Relaxed structures: Na4Br3Cl

The amount of Te in Na4Br3Cl was varied, by putting it in place of one Br atom in cells of 32 and 16 atoms. In each cell the atoms and the lattice relaxed.

Te substituting for Br in Na4Br3Cl (Pm-3m), 8.33% Te, spin-polarized, relaxed in PBE (Quantum ESPRESSO):
{"group": "I4/mmm", "cell": {"a": 11.993, "c": 12.087}, "sites": [["Br", "2a", 0, 0, 0], ["Br", "4c", 0, 0.5, 0], ["Br", "16n", 0, 0.2498, 0.2499], ["Cl", "8h", 0.2437, 0.2437, 0], ["Na", "4d", 0, 0.5, 0.25], ["Na", "4e", 0, 0, 0.2341], ["Na", "8f", 0.25, 0.25, 0.25], ["Na", "8i", 0, 0.25, 0], ["Na", "8j", 0, 0.2568, 0.5], ["Te", "2b", 0, 0, 0.5]]}

Te substituting for Br in Na4Br3Cl (Pm-3m), 16.7% Te, spin-polarized, relaxed in PBE (Quantum ESPRESSO):
{"group": "I4/mmm", "cell": {"a": 8.548, "c": 12.07}, "sites": [["Br", "2b", 0, 0, 0.5], ["Br", "8f", 0.25, 0.25, 0.25], ["Cl", "4c", 0, 0.5, 0], ["Na", "4d", 0, 0.5, 0.25], ["Na", "4e", 0, 0, 0.2579], ["Na", "8h", 0.2436, 0.2436, 0.5], ["Te", "2a", 0, 0, 0]]}
